Ti4V2Co5Ir (Cm)

Ti4V2Co5Ir was modelled from Ti6Co5Ni (Immm) by replacing Ni by Ir, then replacing 33.3% of the Ti by V in an ordered pattern.

The geometry is from PBEsol (420 eV cutoff) under symmetry constraints. Values from the machine-learned potential PET-OMat-S and r2SCAN follow a separate relaxation.

Computing times, on virtual CPUs of a shared AMD EPYC server
Method | k-points | One run
PBEsol | 8×8×8 | 2.3 min on 6 CPUs
r2SCAN | 8×8×8 | 3.2 min on 8 CPUs
PET-OMat-S | n/a | under 1 s on 1 CPU
One run is the wall time to compute the 12-atom cell from scratch, at fixed geometry with those k-points, plus any analysis of its bands, orbitals and charges, which differs between methods.

Bulk Ti4V2Co5Ir was computed with parallel spins. At its relaxed geometry under PBEsol, one antiparallel start ends within 15 meV per magnetic atom, so the true order is left open.

Property | PBEsol | PET-OMat-S | r2SCAN
Formation energy (eV/atom) | −0.359 | −0.359 | −0.438
Spin moment per atom (μB) | 0.60 | n/a | 0.66
Volume per atom (Å³) | 12.77 | 13.28 | 13.24
Bulk modulus (GPa) | n/a | 174 | n/a

It has no band gap in PBEsol, and the states at the Fermi level are mainly Co d, Ti d and V d. The hybrid HSE06 in a DFT program has no result, as its electronic state failed the program's own checks.

At 0 K, PET-OMat-S finds no imaginary vibration in a supercell of 48 atoms. Its PBEsol energy of mixing from Ti6Co5Ir and V6Co5Ir in the Immm structure is +10 meV/atom.

data_Ti4V2Co5Ir
_symmetry_space_group_name_H-M 'Cm'
_symmetry_Int_Tables_number 8
_cell_length_a 13.79
_cell_length_b 4.163
_cell_length_c 5.898
_cell_angle_alpha 90
_cell_angle_beta 115.15
_cell_angle_gamma 90
loop_
_atom_site_label
_atom_site_fract_x
_atom_site_fract_y
_atom_site_fract_z
V1 0.0013 0 0.2434
Ti1 0.9952 0 0.7554
V2 0.3302 0 0.5838
Ti2 0.6738 0 0.4203
Ti3 0.3313 0 0.0755
Ti4 0.6683 0 0.9214
Co1 0.5012 0 0.0055
Co2 0.1644 0 0.1651
Co3 0.8351 0 0.8412
Co4 0.8362 0 0.3303
Co5 0.1637 0 0.6627
Ir1 0.4994 0 0.4955